Relaxed structures: BaCO3

A uniaxial stress strained BaCO3 along [0001]. Positive strain is tensile. Indices refer to the conventional cell of the ordered crystal (R3m). The atoms and the rest of the lattice relaxed, so that the only stress is the imposed one.

BaCO3 (R3m), relaxed in PBE+D3(BJ) (GPAW):
{"group": "R3m", "cell": {"a": 5.375, "c": 9.099}, "sites": [["Ba", "3a", 0, 0, 0.0255], ["C", "3a", 0, 0, 0.4678], ["O", "9b", 0.0546, 0.5273, 0.1316]]}

BaCO3 (R3m), relaxed in PBE (SIESTA):
{"group": "R3m", "cell": {"a": 5.372, "c": 9.4}, "sites": [["Ba", "3a", 0, 0, 0.0227], ["C", "3a", 0, 0, 0.4685], ["O", "9b", 0.0519, 0.526, 0.1323]]}

BaCO3 (R3m), +1.5% uniaxial strain along [0001], relaxed in r2SCAN (VASP) (doubtful):
{"group": "R3m", "cell": {"a": 5.35, "c": 9.1}, "sites": [["Ba", "3a", 0, 0, 0.0253], ["C", "3a", 0, 0, 0.4678], ["O", "9b", 0.0541, 0.5271, 0.1316]]}

BaCO3 (R3m), +1.5% uniaxial strain along [0001], relaxed in PBEsol (Quantum ESPRESSO):
{"group": "R3m", "cell": {"a": 5.295, "c": 9.187}, "sites": [["Ba", "3a", 0, 0, 0.0236], ["C", "3a", 0, 0, 0.4682], ["O", "9b", 0.0516, 0.5258, 0.1321]]}

BaCO3 (R3m), +1.5% uniaxial strain along [0001], relaxed in PBE+D3(BJ) (GPAW):
{"group": "R3m", "cell": {"a": 5.358, "c": 9.237}, "sites": [["Ba", "3a", 0, 0, 0.024], ["C", "3a", 0, 0, 0.4681], ["O", "9b", 0.0537, 0.5269, 0.132]]}

BaCO3 (R3m), +1.5% uniaxial strain along [0001], relaxed in PBE (SIESTA):
{"group": "R3m", "cell": {"a": 5.355, "c": 9.542}, "sites": [["Ba", "3a", 0, 0, 0.0214], ["C", "3a", 0, 0, 0.4688], ["O", "9b", 0.051, 0.5255, 0.1326]]}

BaCO3 (R3m), +3% uniaxial strain along [0001], relaxed in r2SCAN (VASP) (doubtful):
{"group": "R3m", "cell": {"a": 5.334, "c": 9.234}, "sites": [["Ba", "3a", 0, 0, 0.0238], ["C", "3a", 0, 0, 0.4681], ["O", "9b", 0.0532, 0.5266, 0.132]]}

BaCO3 (R3m), +3% uniaxial strain along [0001], relaxed in PBEsol (Quantum ESPRESSO):
{"group": "R3m", "cell": {"a": 5.278, "c": 9.323}, "sites": [["Ba", "3a", 0, 0, 0.0223], ["C", "3a", 0, 0, 0.4685], ["O", "9b", 0.0507, 0.5254, 0.1324]]}

BaCO3 (R3m), +3% uniaxial strain along [0001], relaxed in PBE+D3(BJ) (GPAW):
{"group": "R3m", "cell": {"a": 5.341, "c": 9.374}, "sites": [["Ba", "3a", 0, 0, 0.0226], ["C", "3a", 0, 0, 0.4684], ["O", "9b", 0.0528, 0.5264, 0.1323]]}

BaCO3 (R3m), +3% uniaxial strain along [0001], relaxed in PBE (SIESTA):
{"group": "R3m", "cell": {"a": 5.338, "c": 9.683}, "sites": [["Ba", "3a", 0, 0, 0.0203], ["C", "3a", 0, 0, 0.469], ["O", "9b", 0.0501, 0.5251, 0.1329]]}

BaCO3 (R3m), +4.5% uniaxial strain along [0001], relaxed in r2SCAN (VASP) (doubtful):
{"group": "R3m", "cell": {"a": 5.317, "c": 9.369}, "sites": [["Ba", "3a", 0, 0, 0.0224], ["C", "3a", 0, 0, 0.4684], ["O", "9b", 0.0524, 0.5262, 0.1324]]}

BaCO3 (R3m), +4.5% uniaxial strain along [0001], relaxed in PBEsol (Quantum ESPRESSO):
{"group": "R3m", "cell": {"a": 5.262, "c": 9.458}, "sites": [["Ba", "3a", 0, 0, 0.0211], ["C", "3a", 0, 0, 0.4687], ["O", "9b", 0.0499, 0.5249, 0.1327]]}

BaCO3 (R3m), +4.5% uniaxial strain along [0001], relaxed in PBE+D3(BJ) (GPAW):
{"group": "R3m", "cell": {"a": 5.325, "c": 9.51}, "sites": [["Ba", "3a", 0, 0, 0.0213], ["C", "3a", 0, 0, 0.4687], ["O", "9b", 0.052, 0.526, 0.1327]]}

BaCO3 (R3m), +4.5% uniaxial strain along [0001], relaxed in PBE (SIESTA):
{"group": "R3m", "cell": {"a": 5.322, "c": 9.824}, "sites": [["Ba", "3a", 0, 0, 0.0192], ["C", "3a", 0, 0, 0.4692], ["O", "9b", 0.0492, 0.5246, 0.1332]]}

BaCO3 (R3m), +4.5% uniaxial strain along [0001], other dimensions held, relaxed in r2SCAN (VASP) (doubtful):
{"group": "R3m", "cell": {"a": 5.367, "c": 9.369}, "sites": [["Ba", "3a", 0, 0, 0.0216], ["C", "3a", 0, 0, 0.4685], ["O", "9b", 0.0548, 0.5274, 0.1326]]}

BaCO3 (R3m), +4.5% uniaxial strain along [0001], other dimensions held, relaxed in PBEsol (Quantum ESPRESSO):
{"group": "R3m", "cell": {"a": 5.312, "c": 9.458}, "sites": [["Ba", "3a", 0, 0, 0.0202], ["C", "3a", 0, 0, 0.4689], ["O", "9b", 0.0523, 0.5261, 0.133]]}

BaCO3 (R3m), +4.5% uniaxial strain along [0001], other dimensions held, relaxed in PBE+D3(BJ) (GPAW):
{"group": "R3m", "cell": {"a": 5.375, "c": 9.51}, "sites": [["Ba", "3a", 0, 0, 0.0205], ["C", "3a", 0, 0, 0.4688], ["O", "9b", 0.0543, 0.5272, 0.1329]]}

BaCO3 (R3m), +4.5% uniaxial strain along [0001], other dimensions held, relaxed in PBE (SIESTA):
{"group": "R3m", "cell": {"a": 5.372, "c": 9.824}, "sites": [["Ba", "3a", 0, 0, 0.0185], ["C", "3a", 0, 0, 0.4693], ["O", "9b", 0.0516, 0.5258, 0.1334]]}
